Computed properties of Ni5Au3 (I4/mmm)

Ni5Au3 was built from Ni (Fm-3m) by replacing 37.5% of the Ni by Au in an ordered pattern.

Method
The geometry is from PBE (VASP, 450 eV cutoff) under symmetry constraints. Single-point runs followed with r2SCAN (VASP). Values from the machine-learned potential SevenNet-0 follow a separate relaxation.

Computing times, on virtual CPUs of a shared server
Method | k-points | One run
PBE (VASP) | 8×8×8 | 3.1 min on 4 CPUs
r2SCAN (VASP) | 8×8×8 | 14 min on 8 CPUs
SevenNet-0 | n/a | under 1 s on 1 CPU
One run is the wall time to compute the 8-atom cell from scratch, at fixed geometry with those k-points, plus any analysis of its bands, orbitals and charges, which differs between methods.

The density of states is a broadened average over interpolated bands, and can be 20% or more from the value at the Fermi level itself. The spins were started parallel, and another order may lie lower. The k-mesh alone can make changes of about 3% in the density of states, so its trend here is hardly resolved.

Structure
The crystal is tetragonal (I4/mmm). Its primitive cell in extended XYZ format, in Å:
8
Lattice="2.4913 2.6484 3.8677 2.8172 -2.6501 3.8677 5.3085 -0.0016 0" pbc="T T T"
Au 0 0 0
Au 1.409 -1.325 1.934
Au 3.9 1.323 1.934
Ni 2.654 -0.001 0
Ni 4.063 -1.326 1.934
Ni 1.246 1.324 1.934
Ni 2.654 -0.001 3.868
Ni 5.309 -0.002 3.868

Properties
Property | PBE | SevenNet-0 | r2SCAN
Formation energy (eV/atom) | 0.121 | 0.135 | n/a
Spin moment per atom (μB) | 0.28 | n/a | 0.41
Volume per atom (Å³) | 13.60 | 13.71 | n/a
Bulk modulus (GPa) | n/a | 188 | n/a
Density of states at E_F (states/eV per atom) | 1.49 | n/a | 1.31

It has no band gap in PBE, and the states at the Fermi level are mainly Ni d. The force field EAM disagrees on the bulk modulus, giving 134 GPa.

Experiment
A sample of this composition has been made, with a cell that fits Fm-3m (Dierner, 2020).

Stability
At 0 K, SevenNet-0 finds it unstable, with imaginary vibration at the zone centre (down to 50i cm⁻¹). In PBE it is unstable against its elements.